Computed properties of CaCuAs (P-62m)

CaCuAs was built from CaCuAs (P63/mmc) by relaxing it anew from a structure of space group P-62m.

r2SCAN: meta-GGA DFT (VASP), gave the structure
HSE06: hybrid DFT (VASP), at the r2SCAN geometry
PBEsol: plane-wave DFT (VASP), relaxed for itself
PET-MAD-S 1.6: machine-learned potential, relaxed for itself

Computing times, on virtual CPUs of a shared Intel Xeon server
Method | k-points | One run
r2SCAN (VASP) | 5×5×7 | not given
r2SCAN (GPAW) | 5×5×7 | 5.3 min on 4 CPUs
PBEsol (VASP) | 5×5×7 | not given
rMS-RPBEl (VASP) | 5×5×7 | not given
SCAN (VASP) | 5×5×7 | not given
HSE06 (VASP) | 3×3×4 | not given
PET-MAD-S 1.6 | n/a | under 1 s on 1 CPU
One run is the wall time to compute the 9-atom cell from scratch, at fixed geometry with those k-points, plus any analysis of its bands, orbitals and charges, which differs between methods.

The crystal is hexagonal (P-62m). Its primitive cell in extended XYZ format, in Å:
9
Lattice="6.8367 0 0 -3.4184 5.9208 0 0 0 4.1989" pbc="T T T"
Ca -1.977 3.424 0
Ca 3.954 0 0
Ca 1.441 2.497 0
Cu -0.812 1.407 2.099
Cu 1.624 0 2.099
Cu 2.606 4.514 2.099
As 0 0 0
As 3.418 1.974 2.099
As 0 3.947 2.099

At 0 K, PET-MAD-S 1.6 finds no imaginary vibration in a supercell of 72 atoms. In r2SCAN another structure, of space group P63/mmc, lies 108 meV/atom lower.

Band gap (eV): r2SCAN gives 0.00, HSE06 gives 0.25, PBEsol gives 0.00
Formation energy (eV/atom): r2SCAN gives −0.843, PBEsol gives −0.750, PET-MAD-S 1.6 gives −0.847
Volume per atom (Å³): r2SCAN gives 18.89, PBEsol gives 18.27, PET-MAD-S 1.6 gives 18.89
Bulk modulus (GPa): PET-MAD-S 1.6 gives 64

It has no band gap in r2SCAN.

A sample of this composition has been made, with a cell that fits P63/mmc (Quinn et al., 2023).